Relaxed structures: TaNb2CN2

Films of TaNb2CN2 with (010) faces were cut to different thicknesses. Each has the bulk's composition, and bare surfaces. Indices refer to the conventional cell of the ordered crystal (Imm2). The in-plane lattice was held at the bulk's, and all atoms relaxed.

TaNb2CN2 (Imm2), relaxed in PBEsol (VASP):
{"group": "Imm2", "cell": {"a": 3.102, "b": 4.38, "c": 9.471}, "sites": [["C", "2a", 0, 0, 0.3369], ["N", "2a", 0, 0, 0.0031], ["N", "2a", 0, 0, 0.6583], ["Nb", "2b", 0, 0.5, 0.3298], ["Nb", "2b", 0, 0.5, 0.6805], ["Ta", "2b", 0, 0.5, 0.9913]]}

The (010) surface of TaNb2CN2 (Imm2), 4.4 Å film, relaxed in PBEsol (VASP):
12
Lattice="9.4753 0 0 0 3.1019 0 0 0 15.1907" pbc="T T F"
C 1.527 1.551 6.305
N 7.928 1.551 6.302
Ta 0.021 0 6.569
Nb 6.423 0 6.645
N 4.772 1.551 6.618
Nb 3.017 0 6.658
Nb 1.685 1.551 8.545
Nb 7.755 1.551 8.533
N 0.035 0 8.572
Ta 4.759 1.551 8.622
N 3.19 0 8.889
C 6.264 0 8.886

The (010) surface of TaNb2CN2 (Imm2), 6.6 Å film, relaxed in PBEsol (VASP):
18
Lattice="9.4753 0 0 0 3.1019 0 0 0 17.3815" pbc="T T F"
C 1.547 1.551 6.343
N 7.915 1.551 6.41
N 4.761 1.551 6.461
Nb 3.061 0 6.617
Nb 6.328 0 6.642
Ta 0.052 0 6.67
N 3.231 0 8.691
C 6.286 0 8.691
N 9.459 0 8.691
Nb 1.663 1.551 8.691
Ta 4.771 1.551 8.691
Nb 7.801 1.551 8.691
Ta 0.052 0 10.711
Nb 6.328 0 10.74
Nb 3.061 0 10.764
N 4.761 1.551 10.92
C 1.547 1.551 11.039
N 7.915 1.551 10.971

The (010) surface of TaNb2CN2 (Imm2), 8.8 Å film, relaxed in PBEsol (VASP):
24
Lattice="9.4753 0 0 0 3.1019 0 0 0 19.5722" pbc="T T F"
C 1.527 1.551 6.282
N 7.912 1.551 6.29
N 4.763 1.551 6.524
Ta 0.026 0 6.593
Nb 3.033 0 6.623
Nb 6.388 0 6.62
N 0.005 0 8.646
Nb 1.634 1.551 8.605
Nb 7.794 1.551 8.576
N 3.223 0 8.739
C 6.284 0 8.74
Ta 4.789 1.551 8.656
C 1.546 1.551 10.832
N 7.96 1.551 10.833
Ta 0.051 0 10.916
N 4.742 1.551 10.927
Nb 3.056 0 10.996
Nb 6.371 0 10.967
Nb 7.771 1.551 12.949
N 0.025 0 13.048
Nb 1.651 1.551 12.952
Ta 4.763 1.551 12.979
N 3.174 0 13.283
C 6.265 0 13.29
